Relaxed structures: WB3

The amount of V in WB3 was varied, by putting it in place of one W atom in cells of 32 and 16 atoms. In each cell the atoms and the lattice relaxed.

WB3 (R-3m), relaxed in SG4 (VASP):
{"group": "R-3m", "cell": {"a": 5.195, "c": 9.307}, "sites": [["B", "18f", 0, 0.3353, 0], ["W", "6c", 0, 0, 0.1662]]}

WB3 (R-3m), relaxed in LDA (VASP):
{"group": "R-3m", "cell": {"a": 5.169, "c": 9.288}, "sites": [["B", "18f", 0, 0.3351, 0], ["W", "6c", 0, 0, 0.1661]]}

WB3 (R-3m), relaxed in TPSS (VASP):
{"group": "R-3m", "cell": {"a": 5.204, "c": 9.352}, "sites": [["B", "18f", 0, 0.3354, 0], ["W", "6c", 0, 0, 0.1656]]}

WB3 (R-3m), relaxed in HSE06 (our DFT code):
{"group": "R-3m", "cell": {"a": 5.187, "c": 9.339}, "sites": [["B", "18f", 0, 0.3349, 0], ["W", "6c", 0, 0, 0.1661]]}

V substituting for W in WB3 (R-3m), 12.5% V, relaxed in r2SCAN (our DFT code):
{"group": "R3m", "cell": {"a": 10.373, "c": 9.333}, "sites": [["B", "18c", 0.0006, 0.3324, 0.9996], ["B", "18c", 0.001, 0.1669, 0.6672], ["B", "18c", 0.1657, 0.0007, 0.3301], ["B", "18c", 0.1663, 0.0004, 0.0034], ["V", "3a", 0, 0, 0.1646], ["W", "3a", 0, 0, 0.8352], ["W", "9b", 0.0004, 0.5002, 0.1652], ["W", "9b", 0.1673, 0.3346, 0.1677]]}

V substituting for W in WB3 (R-3m), 12.5% V, relaxed in PBEsol (our DFT code):
{"group": "R3m", "cell": {"a": 10.369, "c": 9.262}, "sites": [["B", "18c", 0.0006, 0.3324, 0.9995], ["B", "18c", 0.001, 0.1669, 0.6674], ["B", "18c", 0.1656, 0.0008, 0.3297], ["B", "18c", 0.1664, 0.0004, 0.0036], ["V", "3a", 0, 0, 0.1645], ["W", "3a", 0, 0, 0.8356], ["W", "9b", 0.0005, 0.5003, 0.1654], ["W", "9b", 0.1674, 0.3348, 0.1674]]}

V substituting for W in WB3 (R-3m), 12.5% V, relaxed in SG4 (VASP):
{"group": "R3m", "cell": {"a": 10.368, "c": 9.258}, "sites": [["B", "18c", 0.0006, 0.3323, 0.9995], ["B", "18c", 0.0011, 0.1669, 0.6675], ["B", "18c", 0.1656, 0.0008, 0.3297], ["B", "18c", 0.1665, 0.0004, 0.0036], ["V", "3a", 0, 0, 0.1646], ["W", "3a", 0, 0, 0.8356], ["W", "9b", 0.0005, 0.5003, 0.1655], ["W", "9b", 0.1674, 0.3348, 0.1673]]}

V substituting for W in WB3 (R-3m), 12.5% V, relaxed in LDA (VASP):
{"group": "R3m", "cell": {"a": 10.317, "c": 9.235}, "sites": [["B", "18c", 0.0006, 0.3324, 0.9995], ["B", "18c", 0.0011, 0.1669, 0.6675], ["B", "18c", 0.1656, 0.0008, 0.3295], ["B", "18c", 0.1664, 0.0005, 0.0037], ["V", "3a", 0, 0, 0.1644], ["W", "3a", 0, 0, 0.8357], ["W", "9b", 0.0005, 0.5003, 0.1653], ["W", "9b", 0.1675, 0.3349, 0.1674]]}

V substituting for W in WB3 (R-3m), 12.5% V, relaxed in HSE06 (our DFT code):
{"group": "R3m", "cell": {"a": 10.353, "c": 9.286}, "sites": [["B", "18c", 0.0007, 0.3325, 0.9996], ["B", "18c", 0.001, 0.1669, 0.6674], ["B", "18c", 0.1656, 0.0007, 0.3296], ["B", "18c", 0.1663, 0.0005, 0.0038], ["V", "3a", 0, 0, 0.1645], ["W", "3a", 0, 0, 0.8354], ["W", "9b", 0.0004, 0.5002, 0.1652], ["W", "9b", 0.1674, 0.3348, 0.1675]]}

V substituting for W in WB3 (R-3m), 25% V, relaxed in r2SCAN (our DFT code):
{"group": "R3m", "cell": {"a": 5.178, "c": 18.568}, "sites": [["B", "18c", 0.0001, 0.3341, 0.3348], ["B", "18c", 0.0033, 0.3348, 0.832], ["V", "3a", 0, 0, 0.0822], ["W", "3a", 0, 0, 0.4176], ["W", "3a", 0, 0, 0.5823], ["W", "3a", 0, 0, 0.9169]]}

V substituting for W in WB3 (R-3m), 25% V, relaxed in PBEsol (our DFT code):
{"group": "R3m", "cell": {"a": 5.176, "c": 18.416}, "sites": [["B", "18c", 0.0008, 0.3336, 0.9984], ["B", "18c", 0.0015, 0.3368, 0.5014], ["V", "3a", 0, 0, 0.9178], ["W", "3a", 0, 0, 0.0831], ["W", "3a", 0, 0, 0.4175], ["W", "3a", 0, 0, 0.5825]]}

V substituting for W in WB3 (R-3m), 25% V, relaxed in SG4 (VASP):
{"group": "R3m", "cell": {"a": 5.176, "c": 18.405}, "sites": [["B", "18c", 0.0008, 0.3338, 0.9984], ["B", "18c", 0.0015, 0.337, 0.5014], ["V", "3a", 0, 0, 0.9177], ["W", "3a", 0, 0, 0.0831], ["W", "3a", 0, 0, 0.4175], ["W", "3a", 0, 0, 0.5826]]}

V substituting for W in WB3 (R-3m), 25% V, relaxed in LDA (VASP):
{"group": "R3m", "cell": {"a": 5.15, "c": 18.354}, "sites": [["B", "18c", 0.0003, 0.3342, 0.335], ["B", "18c", 0.0037, 0.3349, 0.8319], ["V", "3a", 0, 0, 0.0822], ["W", "3a", 0, 0, 0.4175], ["W", "3a", 0, 0, 0.5824], ["W", "3a", 0, 0, 0.9169]]}

V substituting for W in WB3 (R-3m), 25% V, relaxed in TPSS (VASP):
{"group": "R3m", "cell": {"a": 5.186, "c": 18.508}, "sites": [["B", "18c", 0.0002, 0.3327, 0.6682], ["B", "18c", 0.0038, 0.3348, 0.832], ["V", "3a", 0, 0, 0.082], ["W", "3a", 0, 0, 0.4178], ["W", "3a", 0, 0, 0.5821], ["W", "3a", 0, 0, 0.9172]]}

V substituting for W in WB3 (R-3m), 25% V, relaxed in HSE06 (our DFT code):
{"group": "R3m", "cell": {"a": 5.167, "c": 18.461}, "sites": [["B", "18c", 0.0001, 0.3343, 0.665], ["B", "18c", 0.0015, 0.3368, 0.5015], ["V", "3a", 0, 0, 0.9178], ["W", "3a", 0, 0, 0.0832], ["W", "3a", 0, 0, 0.4177], ["W", "3a", 0, 0, 0.5824]]}
